Relaxed structures: NaFeF3

One point defect at a time was put into NaFeF3: Li interstitial; H interstitial. The perfect cell has 30 atoms. Its lattice was held, and the atoms relaxed.

A neutral Li interstitial in NaFeF3 (Cmcm), 30-atom cell, spin-polarized, relaxed in PBE:
{"group": "Amm2", "cell": {"a": 7.47, "b": 9.453, "c": 10.435}, "sites": [["F", "2a", 0, 0, 0.7445], ["F", "2b", 0.5, 0, 0.588], ["F", "4c", 0.191, 0, 0.0478], ["F", "4c", 0.3148, 0, 0.2912], ["F", "4d", 0, 0.1717, 0.2627], ["F", "4e", 0.5, 0.1603, 0.083], ["F", "8f", 0.1936, 0.163, 0.5266], ["F", "8f", 0.3089, 0.1644, 0.7993], ["Fe", "4c", 0.2479, 0, 0.663], ["Fe", "8f", 0.2342, 0.1825, 0.1662], ["Li", "2b", 0.5, 0, 0.1807], ["Na", "2a", 0, 0, 0.4143], ["Na", "2b", 0.5, 0, 0.9059], ["Na", "4d", 0, 0.1628, 0.9182], ["Na", "4e", 0.5, 0.1705, 0.4239]]}

A neutral H interstitial in NaFeF3 (Cmcm), 30-atom cell, spin-polarized, relaxed in PBE:
{"group": "P-1", "cell": {"a": 7.04, "b": 7.04, "c": 7.47, "alpha": 90.0, "beta": 90.0, "gamma": 95.65}, "sites": [["F", "2i", 0.0796, 0.7367, 0.2522], ["F", "2i", 0.1326, 0.368, 0.4436], ["F", "2i", 0.1538, 0.3377, 0.0602], ["F", "2i", 0.2006, 0.9654, 0.5549], ["F", "2i", 0.2097, 0.9289, 0.9464], ["F", "2i", 0.2489, 0.5757, 0.7493], ["F", "2i", 0.4219, 0.0795, 0.2453], ["F", "2i", 0.4506, 0.6325, 0.0683], ["F", "2i", 0.4623, 0.7037, 0.4416], ["Fe", "1d", 0.5, 0, 0], ["Fe", "1f", 0.5, 0, 0.5], ["Fe", "2i", 0.131, 0.626, 0.0002], ["Fe", "2i", 0.1616, 0.6686, 0.5063], ["H", "1e", 0.5, 0.5, 0], ["Na", "2i", 0.0858, 0.067, 0.2428], ["Na", "2i", 0.2494, 0.2468, 0.7423], ["Na", "2i", 0.4149, 0.4014, 0.2957]]}
